KNa3In2Al2 (P-4m2)

This crystal was derived from Na2InGa (F-43m; itself made from LiIn by substitution) by replacing Ga by Al, then replacing 25% of the Na by K in an ordered pattern.

Method
Structure relaxed by PBEsol in the program VASP. Relaxed separately: the machine-learned potential PET-MAD-S 1.6.

Computing times, on virtual CPUs of a shared server
Method | k-points | One run
PBEsol (VASP) | 8×8×5 | 2.8 min on 1 CPU
PET-MAD-S 1.6 | n/a | under 1 s on 1 CPU
One run is the wall time to compute the 8-atom cell from scratch, at fixed geometry with those k-points, plus any analysis of its bands, orbitals and charges, which differs between methods.

The density of states is a broadened average over interpolated bands, and can be 20% or more from the value at the Fermi level itself.

Structure
The crystal is tetragonal (P-4m2). Its primitive cell in POSCAR format:
KNa3In2Al2
1.0
3.6312 0 3.6312
3.6312 0 -3.6312
0 7.2867 0
K Na Al In
1 3 2 2
Direct
0 0 0.5
0.5 0.5 0
0.5 0 0.2423
0 0.5 0.7577
0.5 0 0.76
0 0.5 0.24
0 0 0
0.5 0.5 0.5

Properties
Property | PBEsol | PET-MAD-S 1.6
Formation energy (eV/atom) | 0.049 | −0.036
Volume per atom (Å³) | 24.02 | 24.31
Bulk modulus (GPa) | n/a | 27
Density of states within 0.4 eV of E_F (states/eV per atom) | 0.22 | n/a

It has no band gap in PBEsol.

Stability
At 0 K, PET-MAD-S 1.6 finds no imaginary vibration in a supercell of 64 atoms. In PBEsol it is unstable against its elements.